Relaxed structures from a DFT study of interstitial H in Pb2ZrTiO6 (R3m)

They can include metastable forms and reference structures, such as a clean host or a free molecule. Learned potentials proposed many of the starting structures, and made any amorphous part.

A periodic cell (HO36Pb12Ti6Zr6, charge +1), relaxed in r2SCAN:
61
Lattice="5.7339 -6.621 -4.7477 -2.867 8.2762 -4.7477 5.7339 6.621 4.7477" pbc="T T T"
O 4.131 2.551 -7.592
H 4.356 -1.781 -6.746
Ti 2.912 1.631 -6.267
O 5.603 -1.696 -5.316
O 4.264 0.903 -5.25
O 2.717 3.309 -5.289
O 1.365 5.789 -5.254
O 4.275 5.753 -5.303
O 7.133 5.861 -5.311
Pb 0.21 3.375 -4.9
Pb 5.783 3.231 -4.79
Zr 8.495 5.04 -3.972
Zr 5.728 -0.068 -3.936
Zr 2.918 4.951 -3.87
O 5.679 1.71 -2.876
O 6.999 4.136 -2.872
O 1.28 4.15 -2.858
O 2.79 6.717 -2.871
O 4.146 9.105 -2.859
O 7.156 -0.954 -2.849
O 4.108 -0.788 -2.828
O 4.304 3.999 -2.807
O 8.552 6.729 -2.843
O 1.425 8.994 -2.761
O 7.127 8.978 -2.808
Pb 0.324 6.748 -2.583
Pb 5.881 -3.341 -2.475
Pb 3.127 1.638 -2.501
Pb 5.841 6.729 -2.465
Pb 8.651 1.673 -2.442
Ti 2.887 -1.634 -1.454
Ti 8.579 -1.642 -1.523
Ti 0.107 3.242 -1.489
Ti 5.758 3.359 -1.496
Ti 2.918 8.341 -1.488
O 7.162 2.521 -0.554
O 4.289 7.435 -0.582
O 2.772 -0.028 -0.466
O 8.426 -0.004 -0.546
O 4.338 2.41 -0.532
O 10.083 2.361 -0.534
O 1.432 2.487 -0.509
O 5.685 4.944 -0.491
O 1.452 7.392 -0.528
O 7.152 7.425 -0.527
O 2.818 9.906 -0.461
O 4.272 12.382 -0.542
Pb 5.858 0.029 -0.105
Pb 0.091 0.06 -0.067
Pb 2.914 5.05 -0.068
Pb 8.487 5.011 0.036
Zr 2.932 1.69 0.881
Zr 8.636 1.677 0.85
Zr 5.709 6.693 0.884
O 2.83 3.433 1.886
O 8.512 3.416 1.9
O 7.116 5.696 1.937
O 4.112 5.86 1.889
O 5.631 8.457 1.865
O 4.22 10.788 2.051
Pb 5.896 3.43 2.229

A periodic cell (HO36Pb12Ti6Zr6, charge -1), relaxed in r2SCAN:
61
Lattice="5.7339 -6.621 -4.7477 -2.867 8.2762 -4.7477 5.7339 6.621 4.7477" pbc="T T T"
O 3.146 0.022 -7.588
O 4.154 2.535 -7.605
H 1.104 3.931 -6.944
Ti 2.872 1.637 -6.283
O 5.827 -1.625 -5.317
O 4.341 0.868 -5.298
O 2.879 3.282 -5.297
O 1.394 5.782 -5.296
O 4.331 5.802 -5.276
O 7.174 5.897 -5.18
Pb 5.662 3.25 -4.751
Pb 0.047 3.377 -4.844
Zr 5.683 -0.037 -3.887
Zr 8.594 4.894 -3.868
Zr 2.879 4.995 -3.871
O 7.214 8.573 -3.015
O 7.284 -0.797 -2.859
O 5.782 1.738 -2.867
O 1.391 4.118 -2.859
O 4.247 -0.966 -2.844
O 1.559 -0.628 -2.819
O 4.393 4.08 -2.839
O 7.111 4.091 -2.804
O 2.933 6.744 -2.847
O 1.541 9.077 -2.828
O 4.269 9.108 -2.848
Pb 5.745 -3.297 -2.463
Pb 2.719 1.647 -2.458
Pb -0.13 6.483 -2.51
Pb 5.697 6.717 -2.504
Pb 8.408 1.539 -2.425
Ti 8.632 -1.661 -1.47
Ti 2.858 -1.617 -1.52
Ti -0.014 3.288 -1.493
Ti 5.711 3.317 -1.464
Ti 2.824 8.249 -1.48
O 8.545 0.027 -0.555
O 7.159 2.424 -0.567
O 1.501 2.556 -0.555
O 7.199 7.436 -0.561
O 4.338 7.474 -0.563
O 2.91 9.947 -0.553
O 4.317 12.416 -0.56
O 2.861 0.013 -0.529
O 4.344 2.471 -0.501
O 1.495 7.481 -0.476
O 10.116 2.521 -0.413
O 5.813 4.916 -0.436
Pb 8.412 4.996 -0.103
Pb 2.86 14.75 -0.1
Pb 5.826 0.097 -0.031
Pb 2.791 4.934 -0.02
Zr 2.869 1.65 0.901
Zr 5.682 6.663 0.885
Zr 8.718 1.711 0.973
O 8.179 3.608 1.72
O 2.901 3.438 1.901
O 5.8 8.411 1.938
O 4.447 10.763 1.932
O 4.241 5.792 1.957
Pb 5.82 3.236 2.244

A periodic cell (HO36Pb12Ti6Zr6, atomic moments summing to 0.7 μB), relaxed in r2SCAN:
61
Lattice="5.7339 -6.621 -4.7477 -2.867 8.2762 -4.7477 5.7339 6.621 4.7477" pbc="T T T"
O 3.045 0.07 -7.603
O 4.18 2.509 -7.626
H 0.995 3.877 -6.739
Ti 2.883 1.666 -6.253
O 5.827 -1.632 -5.313
O 4.344 0.86 -5.315
O 2.897 3.301 -5.311
O 1.415 5.818 -5.279
O 4.303 5.798 -5.308
O 7.153 5.84 -5.231
Pb 5.718 3.298 -4.764
Zr 5.665 -0.021 -3.889
Zr 8.592 4.937 -3.873
Zr 2.882 4.978 -3.873
O 4.206 -0.916 -2.85
O 7.225 -0.849 -2.861
O 5.821 1.735 -2.858
O 1.401 4.089 -2.861
O 4.403 4.063 -2.855
O 7.21 8.816 -2.922
O 4.244 9.092 -2.875
O 7.12 4.07 -2.836
O 2.933 6.729 -2.843
O 1.537 9.061 -2.818
Pb 5.921 -3.252 -2.457
Pb 8.357 1.587 -2.5
Pb 2.718 1.676 -2.461
Pb -0.108 6.497 -2.493
Pb 5.725 6.733 -2.452
Ti 2.898 -1.63 -1.496
Ti 8.662 -1.649 -1.488
Ti -0.026 3.286 -1.483
Ti 5.694 3.331 -1.481
Ti 2.84 8.254 -1.493
O 8.522 0.016 -0.564
O 1.474 2.527 -0.553
O 7.166 2.466 -0.562
O 4.365 7.493 -0.572
O 2.932 9.948 -0.555
O 4.307 12.434 -0.554
O 2.819 0.013 -0.535
O 4.332 2.479 -0.519
O 10.1 2.517 -0.463
O 5.795 4.949 -0.506
O 7.215 7.431 -0.543
O 1.518 7.47 -0.465
Pb 0.092 -0.063 -0.063
Pb 2.761 4.953 -0.059
Pb 8.449 5.007 -0.074
Pb 5.797 0.024 -0.035
Pb 5.714 9.928 -0.008
Zr 8.651 1.671 0.845
Zr 2.907 1.651 0.89
Zr 5.678 6.624 0.891
O 8.365 3.484 1.817
O 2.799 3.424 1.897
O 4.186 5.762 1.917
O 7.247 5.852 1.902
O 5.801 8.387 1.922
O 4.444 10.776 1.921
Pb 5.885 3.248 2.291

A periodic cell (HO36Pb12Ti6Zr6, charge +1), relaxed in r2SCAN:
61
Lattice="5.7339 -6.621 -4.7477 -2.867 8.2762 -4.7477 5.7339 6.621 4.7477" pbc="T T T"
O 4.204 2.413 -7.593
Ti 2.905 1.715 -6.222
O 4.29 0.788 -5.302
O 1.418 5.826 -5.278
O 4.279 5.775 -5.286
O 7.1 5.776 -5.257
O 5.725 -1.69 -5.224
O 2.792 3.273 -5.204
Pb 6.056 3.446 -5.049
Pb 2.933 -1.582 -4.801
Pb 0.126 3.203 -4.808
Zr 8.688 4.948 -3.863
Zr 2.807 5.031 -3.921
Zr 5.719 0.109 -3.849
H 4.383 3.106 -3.148
O 1.286 4.152 -2.852
O 7.032 4.165 -2.888
O 8.53 6.691 -2.856
O 4.127 9.175 -2.86
O 4.214 -0.886 -2.847
O 7.159 -0.926 -2.833
O 5.685 1.822 -2.823
O 4.263 3.991 -2.774
O 2.895 6.708 -2.807
O 1.394 8.948 -2.796
O 7.214 9.01 -2.785
Pb 5.895 -3.117 -2.525
Pb 2.559 1.455 -2.499
Pb 6.021 6.549 -2.529
Pb 0.079 6.795 -2.456
Pb 8.761 1.699 -2.445
Ti 2.89 -1.673 -1.502
Ti 8.627 -1.625 -1.474
Ti 0.023 3.385 -1.489
Ti 2.933 8.227 -1.52
Ti 5.824 3.261 -1.421
O 2.787 -0.007 -0.551
O 1.468 2.512 -0.557
O 7.251 2.497 -0.557
O 5.732 4.96 -0.56
O 2.739 9.947 -0.568
O 8.535 -0.014 -0.497
O 10.092 2.403 -0.526
O 1.448 7.418 -0.525
O 7.187 7.418 -0.531
O 4.285 7.531 -0.481
O 4.296 12.399 -0.546
O 4.465 2.436 -0.382
Pb 5.797 0.093 -0.064
Pb 0.061 -0.001 -0.019
Pb 2.776 4.978 -0.031
Zr 2.905 1.68 0.84
Zr 5.691 6.553 0.83
Zr 8.681 1.658 0.898
O 2.786 3.391 1.923
O 8.516 3.416 1.906
O 4.156 5.783 1.92
O 7.247 5.79 1.903
O 5.831 8.333 1.879
O 4.312 10.583 1.962
Pb 5.91 3.245 2.255

A periodic cell (HO36Pb12Ti6Zr6, charge +1), relaxed in r2SCAN:
61
Lattice="5.7339 -6.621 -4.7477 -2.867 8.2762 -4.7477 5.7339 6.621 4.7477" pbc="T T T"
O 4.276 2.364 -7.446
Ti 2.765 1.779 -6.419
O 5.72 -1.629 -5.312
O 2.703 3.351 -5.338
O 1.46 5.867 -5.283
O 7.235 5.887 -5.301
O 4.374 5.825 -5.196
O 4.13 0.852 -5.115
Pb 5.856 3.222 -4.825
Pb 0.095 3.272 -4.806
H 3.387 0.587 -4.556
Zr 8.659 4.947 -3.878
Zr 2.907 4.957 -3.907
Zr 5.818 -0.039 -3.827
O 1.326 4.064 -2.884
O 7.003 4.193 -2.863
O 8.462 6.719 -2.867
O 1.49 9.049 -2.906
O 7.257 9.098 -2.91
O 4.291 -0.933 -2.849
O 7.307 -0.891 -2.817
O 5.771 1.743 -2.811
O 4.276 4.006 -2.795
O 2.706 6.675 -2.789
O 4.197 9.026 -2.769
Pb 8.853 1.546 -2.552
Pb 5.46 -3.241 -2.526
Pb 5.901 6.445 -2.523
Pb 0.177 6.6 -2.505
Pb 2.876 1.85 -2.368
Ti 8.559 -1.697 -1.505
Ti 2.813 -1.621 -1.512
Ti 0.005 3.334 -1.482
Ti 5.751 3.251 -1.518
Ti 2.896 8.253 -1.501
O 8.73 0.025 -0.57
O 5.661 4.982 -0.578
O 1.277 7.53 -0.574
O 7.114 7.506 -0.572
O 2.922 0.008 -0.538
O 1.458 2.52 -0.535
O 4.312 2.48 -0.517
O 7.172 2.578 -0.476
O 10.034 2.553 -0.509
O 2.707 9.945 -0.549
O 4.336 12.419 -0.511
O 4.151 7.452 -0.421
Pb 5.494 -0.049 -0.094
Pb 8.674 4.691 -0.127
Pb 3.057 4.974 -0.078
Zr 5.837 6.6 0.838
Zr 2.778 1.642 0.918
Zr 8.484 1.58 0.852
O 8.721 3.349 1.906
O 2.999 3.391 1.948
O 7.282 5.701 1.907
O 4.272 5.778 1.888
O 5.678 8.338 1.929
O 4.34 10.677 1.944
Pb 5.583 3.257 2.271
Pb 5.55 6.464 4.519

A periodic cell (HO36Pb12Ti6Zr6, charge -1), relaxed in r2SCAN:
61
Lattice="5.7339 -6.621 -4.7477 -2.867 8.2762 -4.7477 5.7339 6.621 4.7477" pbc="T T T"
O 4.247 2.818 -7.068
Ti 2.93 1.741 -6.227
O 5.664 -1.676 -5.277
O 4.248 5.755 -5.33
O 4.125 0.78 -5.159
O 7.05 5.744 -5.245
O 1.297 5.798 -5.172
O 2.586 3.255 -5.083
Pb 5.907 3.38 -4.967
Pb 3.085 -1.657 -4.927
Pb 0.186 3.3 -4.898
Zr 5.809 0.014 -3.918
Zr 2.932 4.979 -3.905
Zr 8.645 4.999 -3.893
H -1.041 8.084 -3.937
O 4.261 -1.051 -2.958
O 1.488 9.054 -2.903
O 7.267 9.096 -2.851
O 7.216 -0.871 -2.821
O 5.562 1.672 -2.751
O 7.11 4.039 -2.815
O 1.315 4.114 -2.768
O 4.363 4.095 -2.845
O 2.73 6.701 -2.811
O 8.503 6.753 -2.815
O 4.241 9.007 -2.808
Pb 6.007 -3.282 -2.61
Pb 3.113 1.716 -2.592
Pb 0.23 6.564 -2.573
Pb 8.778 1.756 -2.522
Pb 5.924 6.678 -2.485
Ti 2.982 -1.618 -1.585
Ti 8.628 -1.618 -1.542
Ti 0.049 3.318 -1.532
Ti 5.764 3.321 -1.514
Ti 2.923 8.282 -1.514
O 3.241 0.116 -0.828
O 9.887 2.59 -0.571
O 5.676 4.987 -0.55
O 7 7.532 -0.576
O 1.321 7.572 -0.56
O 2.799 9.964 -0.565
O 4.214 12.554 -0.551
O 8.566 -0.019 -0.549
O 7.014 2.423 -0.462
O 4.181 2.633 -0.532
O 4.165 7.436 -0.462
O 1.237 2.367 -0.429
Pb 5.772 0.071 -0.125
Pb 3.074 4.842 -0.106
Zr 2.824 1.54 0.829
Zr 8.647 1.651 0.857
Zr 5.787 6.628 0.867
O 2.755 3.404 1.827
O 8.439 3.365 1.941
O 4.234 5.681 1.905
O 7.234 5.801 1.942
O 5.575 8.38 1.917
O 4.317 10.737 1.936
Pb 5.925 3.358 2.243
Pb 5.813 6.527 4.54

A periodic cell (HO36Pb12Ti6Zr6, charge -1), relaxed in r2SCAN:
61
Lattice="5.7339 -6.621 -4.7477 -2.867 8.2762 -4.7477 5.7339 6.621 4.7477" pbc="T T T"
O 4.191 2.485 -7.619
O 3.023 0.06 -7.532
Ti 2.79 1.619 -6.22
O 5.782 -1.645 -5.312
O 4.441 0.89 -5.312
O 2.98 3.305 -5.315
O 7.205 5.778 -5.308
O 1.382 5.736 -5.248
O 4.377 5.85 -5.22
O 1.666 0.716 -5.021
Pb 5.606 3.212 -4.825
H 5.033 -4.824 -3.923
Zr 5.694 -0.035 -3.863
Zr 2.868 5.016 -3.904
Zr 8.562 4.995 -3.906
O -1.188 4.242 -2.978
O 5.788 1.729 -2.873
O 4.405 4.02 -2.881
O 4.309 8.951 -2.934
O 4.176 -0.888 -2.838
O 7.261 -0.861 -2.844
O 1.48 3.98 -2.84
O 7.22 4.004 -2.774
O 2.931 6.678 -2.803
O 1.549 9.056 -2.817
Pb 5.564 6.792 -2.563
Pb 5.936 -3.365 -2.527
Pb 8.427 1.726 -2.545
Pb 2.759 1.878 -2.506
Pb -0.146 6.621 -2.484
O 6.981 8.746 -2.482
Ti -0.074 3.343 -1.579
Ti 2.921 -1.621 -1.503
Ti 8.662 -1.646 -1.498
Ti 5.733 3.33 -1.493
Ti 2.85 8.294 -1.498
O 9.774 2.75 -0.837
O 8.688 0.006 -0.562
O 4.269 2.481 -0.558
O 4.396 7.417 -0.591
O 4.345 12.315 -0.587
O 2.783 -0.05 -0.485
O 1.348 2.44 -0.532
O 7.088 2.354 -0.52
O 5.811 4.895 -0.503
O 1.555 7.435 -0.475
O 3.002 9.882 -0.505
Pb 5.664 10.119 -0.201
Pb 0.184 0.143 -0.131
Pb 5.907 0.152 -0.058
Pb 2.817 5.042 -0.056
Pb 8.497 4.99 -0.089
Zr 8.811 1.663 0.825
Zr 2.937 1.656 0.872
Zr 5.726 6.664 0.873
O 8.596 3.345 1.888
O 2.763 3.384 1.908
O 4.233 5.655 1.85
O 7.157 5.614 1.954
O 5.716 8.334 1.967
Pb 5.904 3.475 2.226

A periodic cell (HO36Pb12Ti6Zr6, charge +1), relaxed in r2SCAN:
61
Lattice="5.7339 -6.621 -4.7477 -2.867 8.2762 -4.7477 5.7339 6.621 4.7477" pbc="T T T"
H 4.216 1.423 -7.941
O 4.359 2.318 -7.574
Ti 2.811 1.615 -6.188
O 2.906 3.331 -5.356
O 5.747 -1.645 -5.313
O 1.436 5.788 -5.315
O 7.191 5.818 -5.311
O 4.155 0.81 -5.167
O 4.322 5.899 -5.231
Pb 2.96 -1.608 -4.812
Pb 5.787 3.296 -4.82
Zr 5.788 -0.007 -3.893
Zr 2.907 4.91 -3.94
Zr 8.602 5.071 -3.87
O 4.268 -0.863 -2.85
O 7.339 -0.824 -2.863
O 5.663 1.756 -2.874
O 7.131 4.041 -2.877
O 1.321 4.145 -2.871
O 4.413 4.126 -2.87
O 2.77 6.682 -2.879
O 8.625 6.811 -2.87
O 1.606 9.13 -2.891
O 7.323 9.179 -2.923
O 4.301 8.932 -2.815
Pb 5.506 -3.394 -2.548
Pb 3.061 1.572 -2.508
Pb 8.628 1.864 -2.498
Pb 0.279 6.425 -2.481
Pb 5.594 6.663 -2.477
Ti 8.528 -1.656 -1.529
Ti 2.851 -1.634 -1.496
Ti 0.069 3.275 -1.497
Ti 5.777 3.359 -1.518
Ti 2.855 8.352 -1.511
O 2.996 0.013 -0.561
O 8.738 0.016 -0.557
O 4.312 2.54 -0.571
O 7.172 2.491 -0.561
O 10.057 2.494 -0.561
O 5.739 4.979 -0.572
O 1.386 7.51 -0.579
O 7.08 7.509 -0.591
O 4.336 12.415 -0.551
O 1.422 2.477 -0.523
O 4.227 7.377 -0.542
O 2.888 9.931 -0.532
Pb 11.138 0.07 -0.29
Pb 5.675 -0.084 -0.087
Pb 2.962 5.05 -0.072
Pb 5.649 10 -0.049
Zr 2.95 1.722 0.801
Zr 8.531 1.668 0.864
Zr 5.769 6.646 0.861
O 2.907 3.385 1.929
O 8.706 3.422 1.874
O 4.327 5.661 1.891
O 7.305 5.773 1.871
O 5.691 8.385 1.894
O 4.346 10.707 1.873
Pb 5.621 3.443 2.285

A periodic cell (HO78Pb26Ti13Zr13, charge +1), relaxed in r2SCAN:
131
Lattice="11.4679 -3.3105 4.7477 8.6009 1.6552 -9.4954 2.867 8.2762 9.4954" pbc="T T T"
O 9.974 2.427 -7.633
Ti 8.7 1.697 -6.241
O 7.238 0.823 -5.316
O 10.096 0.834 -5.33
O 12.957 0.814 -5.315
O 15.822 0.847 -5.314
O 8.646 3.32 -5.312
Pb 11.544 3.358 -4.771
Zr 11.519 0.021 -3.862
Zr 17.263 0.038 -3.87
Zr 8.655 4.97 -3.872
O 13.013 -0.868 -2.866
O 18.722 -0.919 -2.852
O 15.712 -0.841 -2.879
O 5.796 1.738 -2.892
O 11.524 1.776 -2.866
O 17.255 1.77 -2.856
O 7.121 4.109 -2.856
O 10.16 4.103 -2.863
O 12.849 4.133 -2.863
Pb 8.598 1.644 -2.441
Pb 14.397 1.636 -2.43
Pb 11.533 6.629 -2.436
Ti 14.411 -1.672 -1.505
Ti 5.788 3.323 -1.486
Ti 11.521 3.303 -1.51
Ti 17.254 3.324 -1.496
O 2.872 0.001 -0.558
O 8.628 0.015 -0.563
O 14.362 0.016 -0.574
O 4.348 2.452 -0.569
O 7.204 2.455 -0.583
O 10.053 2.524 -0.566
O 12.938 2.5 -0.562
O 15.814 2.506 -0.552
O 18.701 2.517 -0.569
O 11.45 4.977 -0.565
O 17.237 4.98 -0.566
O 10.055 7.446 -0.557
O 12.926 7.459 -0.56
Pb 0.112 0.012 -0.066
Pb 8.793 4.964 -0.117
Pb 5.808 0.029 -0.043
Pb 11.536 0.004 -0.033
Pb 17.261 -0.037 -0.017
Pb 14.418 4.943 -0.047
Zr 14.413 1.641 0.873
Zr 2.928 1.662 0.885
Zr 8.657 1.679 0.882
Zr 11.533 6.61 0.877
O 8.575 3.469 1.846
O 11.517 -1.53 1.878
O 4.417 0.754 1.889
O 7.118 0.809 1.882
O 10.149 0.791 1.894
O 12.841 0.83 1.879
O 15.893 0.757 1.899
O 2.925 3.406 1.885
O 14.32 3.411 1.86
O 20.099 3.412 1.878
O 13.023 5.745 1.89
O 15.714 5.743 1.857
O 18.738 5.714 1.88
O 9.954 5.759 1.859
O 11.452 8.371 1.875
O 7.185 5.821 2.002
Pb 8.925 8.452 2.207
Pb 14.431 -1.674 2.31
Pb 8.644 -1.618 2.318
Pb 11.685 3.224 2.277
Pb 5.828 3.32 2.327
Pb 17.349 3.343 2.256
Pb 14.438 8.296 2.315
H 7.28 6.508 2.69
Ti 14.364 4.999 3.228
Ti 5.782 0.019 3.25
Ti 11.522 -0.001 3.256
Ti 8.754 4.893 3.273
Ti 20.116 4.983 3.256
O 15.805 4.144 4.129
O 8.602 6.594 4.15
O 10.087 -0.839 4.184
O 12.951 -0.826 4.182
O 17.255 1.634 4.232
O 5.748 1.663 4.188
O 11.536 1.654 4.188
O 7.264 4.07 4.189
O 10.112 4.121 4.203
O 12.963 4.124 4.183
O 18.665 4.12 4.164
O 4.374 4.174 4.177
O 14.368 6.627 4.178
O 20.073 6.624 4.196
Pb 14.364 1.62 4.713
Pb 8.656 1.683 4.726
Pb 11.543 6.656 4.724
Pb 17.276 6.693 4.712
Pb 5.688 6.636 4.783
Zr 17.135 3.381 5.518
Zr 5.802 3.325 5.633
Zr 11.547 3.324 5.64
Zr 8.632 8.246 5.58
O 7.297 2.433 6.64
O 9.994 2.455 6.622
O 15.676 2.48 6.598
O 5.768 5.08 6.635
O 11.511 5.074 6.635
O 17.206 5.07 6.617
O 4.399 7.402 6.637
O 7.099 7.435 6.639
O 10.147 7.389 6.619
O 12.847 7.424 6.622
O 13.001 2.381 6.65
Pb 11.548 0.087 7.062
Pb 8.695 4.976 7.057
Pb 14.429 5.02 7.073
Ti 14.398 1.677 7.997
Ti 5.792 6.622 8.015
Ti 11.513 6.633 8
O 12.964 0.823 8.934
O 14.376 3.323 8.94
O 7.21 5.808 8.935
O 10.078 5.796 8.931
O 12.946 5.821 8.934
O 15.808 5.799 8.933
O 18.684 5.839 8.938
Pb 11.519 3.314 9.464
Zr 8.649 4.982 10.376
Zr 14.356 4.99 10.382
O 12.835 4.117 11.388
O 8.661 6.724 11.385

A periodic cell (HO78Pb26Ti13Zr13, charge -1), relaxed in r2SCAN:
131
Lattice="11.4679 -3.3105 4.7477 8.6009 1.6552 -9.4954 2.867 8.2762 9.4954" pbc="T T T"
O 9.986 2.38 -7.605
Ti 8.615 1.658 -6.279
O 9.986 0.713 -5.362
O 7.164 0.757 -5.329
O 15.745 0.758 -5.345
O 12.87 0.892 -5.324
O 8.637 3.255 -5.282
Pb 11.55 3.321 -4.847
Zr 11.477 -0.004 -3.891
Zr 17.245 -0.035 -3.882
Zr 8.645 4.981 -3.889
O 12.913 3.894 -3
O 15.672 -0.871 -2.882
O 12.985 -0.837 -2.889
O 11.326 1.749 -2.896
O 17.127 1.737 -2.908
O 5.7 1.772 -2.857
O 7.12 4.074 -2.878
O 10.193 4.203 -2.886
O 18.73 -0.841 -2.818
Pb 14.456 1.602 -2.492
Pb 8.707 1.68 -2.45
Pb 11.647 6.666 -2.519
Ti 11.559 3.318 -1.575
Ti 14.376 -1.668 -1.499
Ti 5.747 3.306 -1.508
Ti 17.235 3.328 -1.516
O 11.889 5.041 -0.817
O 8.663 0.044 -0.591
O 14.348 0.013 -0.584
O 12.882 2.44 -0.587
O 18.601 2.375 -0.599
O 4.281 2.513 -0.581
O 15.761 2.513 -0.6
O 10.025 2.617 -0.6
O 17.328 4.952 -0.564
O 12.821 7.578 -0.556
O 2.874 0.007 -0.54
O 7.155 2.492 -0.547
O 9.928 7.311 -0.535
Pb 8.622 4.871 -0.16
Pb 11.538 -0.033 -0.055
Pb 14.325 4.968 -0.091
Pb 5.803 0.008 -0.037
Pb 17.267 0.035 -0.042
Zr 14.369 1.648 0.847
H 10.417 4.779 0.768
Zr 11.401 6.48 0.844
Zr 2.886 1.656 0.882
Zr 8.651 1.686 0.877
Zr 17.201 6.619 0.868
O 7.147 0.742 1.848
O 15.894 0.82 1.85
O 19.932 3.432 1.842
O 7.344 5.816 1.837
O 13.01 5.795 1.825
O 11.401 8.376 1.785
O 11.435 -1.542 1.861
O 4.432 0.831 1.866
O 10.171 0.845 1.864
O 12.847 0.768 1.864
O 2.816 3.415 1.867
O 14.239 3.407 1.861
O 8.592 3.455 1.9
O 15.734 5.693 1.914
O 18.771 5.845 1.869
Pb 8.6 -1.679 2.292
Pb 14.389 -1.7 2.304
Pb 11.573 3.197 2.254
Pb 5.818 3.321 2.301
Pb 17.27 3.295 2.288
Pb 8.802 8.213 2.251
Pb 14.297 8.233 2.272
O 10.003 6.157 2.413
Ti 5.747 -0.011 3.23
Ti 11.493 -0.031 3.246
Ti 14.365 4.951 3.234
Ti 20.082 4.95 3.233
Ti 8.653 5.02 3.275
O 5.819 1.653 4.136
O 7.061 4.208 4.143
O 12.833 4.21 4.148
O 18.543 4.226 4.132
O 12.895 -0.851 4.177
O 10.001 -0.777 4.168
O 11.495 1.64 4.181
O 17.176 1.669 4.16
O 4.225 4.053 4.203
O 15.692 4.083 4.214
O 14.347 6.619 4.156
O 20.116 6.594 4.189
O 9.939 4.097 4.27
O 8.368 6.571 4.379
Pb 11.516 6.636 4.61
Pb 8.697 1.624 4.689
Pb 14.406 1.643 4.702
Pb 5.882 6.606 4.685
Pb 17.238 6.625 4.709
Zr 5.809 3.297 5.598
Zr 11.512 3.321 5.606
Zr 17.256 3.309 5.62
Zr 8.622 8.289 5.634
O 10.038 2.32 6.621
O 15.754 2.378 6.645
O 7.333 2.492 6.616
O 13.05 2.484 6.591
O 17.111 5.063 6.634
O 10.113 7.4 6.639
O 12.841 7.356 6.637
O 5.616 5.035 6.651
O 11.368 5.028 6.678
O 7.075 7.42 6.699
O 4.396 7.458 6.657
Pb 11.488 0.039 7.034
Pb 8.78 5.042 7.014
Pb 14.424 4.972 7.05
Ti 14.366 1.662 7.984
Ti 5.761 6.626 8.009
Ti 11.514 6.645 7.983
O 12.844 0.88 8.879
O 14.362 3.317 8.918
O 10.002 5.879 8.937
O 15.715 5.862 8.916
O 7.111 5.739 8.958
O 12.86 5.765 8.954
O 18.573 5.793 8.991
Pb 11.491 3.353 9.445
Pb 2.99 8.142 9.421
Zr 14.362 4.956 10.373
O 12.851 4.044 11.4
O 8.559 6.731 11.351
